ScOBiS2 (P4/nmm)

ScOBiS2 was modelled from LaOBiS2 (P4/nmm) by replacing La by Sc.

We optimised the atoms and lattice with plane-wave PBE+D3(BJ) in VASP, keeping the symmetry. We then ran the hybrid HSE06 (our DFT code) on the result. For comparison we relaxed it with the machine-learned potential MACE-MPA-0+D3(BJ).

Computing times, on virtual CPUs of a shared Intel Xeon (Granite Rapids) server
Method | k-points | One run
PBE+D3(BJ) (VASP) | 7×7×2 | not given
r2SCAN+D3(BJ) (our DFT code) | 7×7×2 | 86 s on 1 CPU
HSE06 (our DFT code) | 4×4×1 | 93 s on 1 CPU
MACE-MPA-0+D3(BJ) | n/a | under 1 s on 1 CPU
One run is the wall time to compute the 10-atom cell from scratch, at fixed geometry with those k-points, plus any analysis of its bands, orbitals and charges, which differs between methods.

A machine-learned potential finds that this structure, once disturbed, distorts and gains at least 86 meV per atom. The HSE06 k-mesh misses a band edge, which was reached by a step of 0.27 eV along the PBE+D3(BJ) bands. Spin-orbit coupling is left out of the properties listed below, though the crystal holds Bi. The formation energy's elemental references include the S8 molecule. In PBE+D3(BJ), the conduction edge lies off the points of symmetry and was only roughly located, which at times puts the electron mass 10% or more off. A review of the runs doubts the band gap and harmonic-mean electron mass from PBE+D3(BJ) (VASP), r2SCAN+D3(BJ) (our DFT code) and HSE06 (our DFT code), as the k-points may have missed a band edge, or a crossing of bands.

Method | Band gap (eV) | Formation energy (eV/atom) | Volume per atom (Å³) | Harmonic-mean electron mass (m_e)
PBE+D3(BJ) | 0.82 | −1.672 | 19.79 | 0.220
HSE06 | 1.15 | n/a | n/a | n/a
MACE-MPA-0+D3(BJ) | n/a | −1.732 | 19.45 | n/a

In PBE+D3(BJ) the gap is nearly direct; the valence edge is mainly S p and Bi s. With 9×9×3 k-points in place of 7×7×2, PBE+D3(BJ) gives a harmonic-mean electron mass of 0.192 m_e.

At 0 K, PBE+D3(BJ) finds it unstable against strain.

The crystal is tetragonal (P4/nmm). Its primitive cell in fractional coordinates:
a, b, c = 3.773, 3.773, 13.904 Å; α, β, γ = 90°, 90°, 90°
O 0 0 0.5
O 0.5 0.5 0.5
S 0.5 0 0.9031
S 0 0.5 0.0969
S 0 0.5 0.6751
S 0.5 0 0.3249
Sc 0.5 0 0.5707
Sc 0 0.5 0.4293
Bi 0 0.5 0.8574
Bi 0.5 0 0.1426